Relaxed structures: HfZr4Se10

One point defect at a time was put into HfZr4Se10: Se vacancy (site 2 of 5); Se vacancy (site 3 of 5); Se vacancy (site 5 of 5). The perfect cell has 45 atoms. Its lattice was held, and the atoms relaxed.

HfZr4Se10 (R-3m), relaxed in PBEsol:
{"group": "R-3m", "cell": {"a": 4.95, "c": 44.91}, "sites": [["Hf", "3a", 0, 0, 0], ["Se", "6c", 0, 0, 0.059], ["Se", "6c", 0, 0, 0.1402], ["Se", "6c", 0, 0, 0.2596], ["Se", "6c", 0, 0, 0.3402], ["Se", "6c", 0, 0, 0.4597], ["Zr", "6c", 0, 0, 0.1999], ["Zr", "6c", 0, 0, 0.4003]]}

A neutral Se vacancy (site 2 of 5) in HfZr4Se10 (R-3m), 45-atom cell, relaxed in PBEsol:
44
Lattice="0 -8.5729 0 -7.4244 4.2865 0 2.4748 -1.4288 -14.9699" pbc="T T T"
Hf -2.487 -1.422 -14.792
Se -2.475 -7.099 -14.657
Se -4.989 -2.88 -14.657
Se 0.024 -2.871 -14.647
Se 0.007 -5.709 -12.357
Se -4.951 2.849 -12.357
Se -2.496 -1.416 -12.297
Zr -2.476 -7.089 -11.955
Zr -4.998 -2.884 -11.955
Zr 0.033 -2.876 -11.945
Se -2.476 -4.284 -11.687
Se -0.003 0 -11.687
Se -4.962 0.007 -11.58
Se -2.431 -7.126 -9.301
Se -4.944 -2.905 -9.301
Se -0.037 -2.836 -9.291
Zr 0.011 -8.572 -8.996
Zr -2.47 -4.296 -8.996
Zr -4.951 0.001 -8.899
Se 0.049 -5.692 -8.639
Se -2.519 -1.403 -8.638
Se -4.945 2.804 -8.639
Se -2.467 -4.289 -6.354
Se 0.006 -0.005 -6.354
Se -4.944 -0.003 -6.192
Zr 0.026 -5.712 -5.953
Zr -2.484 -1.423 -5.955
Zr -4.94 2.833 -5.953
Se -2.41 -7.115 -5.652
Se -4.943 -2.928 -5.652
Se -0.051 -2.828 -5.647
Se 0.373 -5.502 -3.245
Se -2.846 -1.215 -3.248
Se -4.948 2.428 -3.245
Zr -2.122 -6.941 -3.053
Zr -4.949 -3.265 -3.053
Zr -0.352 -2.655 -3.05
Se -2.473 -4.286 -2.736
Se 0.001 -0.002 -2.736
Se 0.065 -2.895 -0.418
Se -4.954 -2.766 -0.434
Se -2.556 1.387 -0.434
Hf -2.478 -4.279 -0.023
Hf -0.008 -0.001 -0.023

A neutral Se vacancy (site 3 of 5) in HfZr4Se10 (R-3m), 45-atom cell, relaxed in PBEsol:
44
Lattice="0 -8.5729 0 -7.4244 4.2865 0 2.4748 -1.4288 -14.9699" pbc="T T T"
Se -2.473 1.428 -14.762
Se -4.954 -2.852 -14.59
Se -0.007 -2.857 -14.59
Se -0.049 -5.742 -12.36
Se -2.476 -1.374 -12.36
Se -4.9 2.829 -12.382
Zr -2.469 1.425 -12.028
Zr -0.01 -2.862 -11.929
Zr -4.951 -2.847 -11.929
Se 0.046 -0.026 -11.653
Se -2.482 -4.241 -11.647
Se -4.992 -0.016 -11.647
Se -2.456 1.418 -9.363
Se -0.011 -2.862 -9.251
Se -4.951 -2.846 -9.251
Zr -2.446 -4.26 -8.972
Zr -4.958 -0.038 -8.972
Zr -0.021 0.012 -8.979
Se -4.934 2.849 -8.77
Se -0.01 -5.719 -8.609
Se -2.476 -1.418 -8.609
Se -2.48 -4.289 -6.294
Se -4.95 0.006 -6.294
Se 0.017 -0.01 -6.302
Zr -4.941 2.853 -6.233
Zr 0.001 -5.72 -5.941
Zr -2.47 -1.428 -5.941
Se -4.947 -2.911 -5.568
Se 0.048 -2.833 -5.568
Se -2.511 1.45 -5.584
Se -0.002 -5.715 -3.17
Se -2.476 -1.427 -3.17
Zr -0.366 -3.067 -2.984
Zr -4.951 -2.436 -2.984
Zr -2.111 1.219 -2.99
Se -2.869 -4.511 -2.714
Se 0.393 -0.227 -2.725
Se -4.952 0.454 -2.714
Se -0.068 -2.889 -0.353
Se -4.956 -2.783 -0.353
Se -2.409 1.391 -0.36
Hf -2.495 -4.292 -0.052
Hf -4.955 0.02 -0.052
Hf -7.409 4.278 -0.065

A neutral Se vacancy (site 5 of 5) in HfZr4Se10 (R-3m), 45-atom cell, relaxed in PBEsol:
44
Lattice="0 -8.5729 0 -7.4244 4.2865 0 2.4748 -1.4288 -14.9699" pbc="T T T"
Hf -4.948 -5.704 -14.932
Hf -0.009 -5.723 -14.932
Se 2.412 -7.171 -14.638
Se -2.483 -7.076 -14.638
Se 0.07 -2.898 -14.645
Se -2.455 -1.44 -12.414
Se -4.952 -5.703 -12.273
Se -0.012 -5.719 -12.273
Zr -2.443 -7.117 -11.952
Zr -4.957 -2.899 -11.952
Zr -0.03 -2.84 -11.961
Se -4.931 -0.011 -11.738
Se -2.477 -4.274 -11.577
Se -0.012 -0.004 -11.577
Se 0.03 -2.875 -9.293
Se -4.951 -2.839 -9.284
Se -2.491 1.421 -9.284
Zr -4.941 -0.005 -9.199
Zr -2.471 -4.285 -8.905
Zr 0.001 -0.004 -8.905
Se 0.033 -5.7 -8.575
Se -2.497 -1.416 -8.59
Se -4.947 2.822 -8.575
Se -2.476 -4.285 -6.141
Se -0.002 0.001 -6.141
Zr -0.356 -5.919 -5.974
Zr -4.951 -5.305 -5.974
Zr -2.12 -1.634 -5.979
Se 0.406 -3.092 -5.764
Se -4.952 -2.39 -5.755
Se -2.881 1.197 -5.755
Se -0.068 -5.748 -3.351
Se -4.956 -5.64 -3.351
Se -2.411 -1.465 -3.358
Zr 0.015 -2.866 -3.085
Zr -4.957 -2.834 -3.075
Zr -2.499 1.424 -3.075
Se -4.949 0 -2.778
Se -0.005 -8.568 -2.58
Se -2.481 -4.284 -2.58
Se -4.95 -2.779 -0.36
Se -7.351 1.387 -0.381
Se -2.543 1.39 -0.36
Hf -4.941 -0.005 -0.092
